Relaxed structures: Co2AgCu2

In Co2AgCu2, every Co atom was replaced by Ni or Pt. Each began in the structure of Co2AgCu2, and the atoms and the lattice relaxed within its symmetry.

Co2AgCu2 (I4mm), spin-polarized, relaxed in r2SCAN (VASP):
{"group": "I4mm", "cell": {"a": 2.626, "c": 18.078}, "sites": [["Ag", "2a", 0, 0, 0.1996], ["Co", "2a", 0, 0, 0.5846], ["Co", "2a", 0, 0, 0.9995], ["Cu", "2a", 0, 0, 0.4047], ["Cu", "2a", 0, 0, 0.8115]]}

Ni2AgCu2 (I4mm), spin-polarized, relaxed in r2SCAN (VASP):
{"group": "I4mm", "cell": {"a": 2.633, "c": 17.722}, "sites": [["Ag", "2a", 0, 0, 0.198], ["Cu", "2a", 0, 0, 0.4061], ["Cu", "2a", 0, 0, 0.8116], ["Ni", "2a", 0, 0, 0.5853], ["Ni", "2a", 0, 0, 0.999]]}

Pt2AgCu2 (I4mm), relaxed in r2SCAN (VASP):
{"group": "I4mm", "cell": {"a": 2.782, "c": 18.286}, "sites": [["Ag", "2a", 0, 0, 0.211], ["Cu", "2a", 0, 0, 0.3932], ["Cu", "2a", 0, 0, 0.8118], ["Pt", "2a", 0, 0, 0.5966], ["Pt", "2a", 0, 0, 0.9873]]}

Pt2AgCu2 (I4mm), held on the lattice of Co2AgCu2, relaxed in PBEsol (VASP):
{"group": "I4mm", "cell": {"a": 2.629, "c": 17.487}, "sites": [["Ag", "2a", 0, 0, 0.2126], ["Cu", "2a", 0, 0, 0.3909], ["Cu", "2a", 0, 0, 0.8102], ["Pt", "2a", 0, 0, 0.5991], ["Pt", "2a", 0, 0, 0.9873]]}

Pt2AgCu2 (I4mm), held on the lattice of Co2AgCu2, relaxed in r2SCAN (VASP):
{"group": "I4mm", "cell": {"a": 2.626, "c": 18.083}, "sites": [["Ag", "2a", 0, 0, 0.2122], ["Cu", "2a", 0, 0, 0.3914], ["Cu", "2a", 0, 0, 0.8103], ["Pt", "2a", 0, 0, 0.5987], ["Pt", "2a", 0, 0, 0.9873]]}
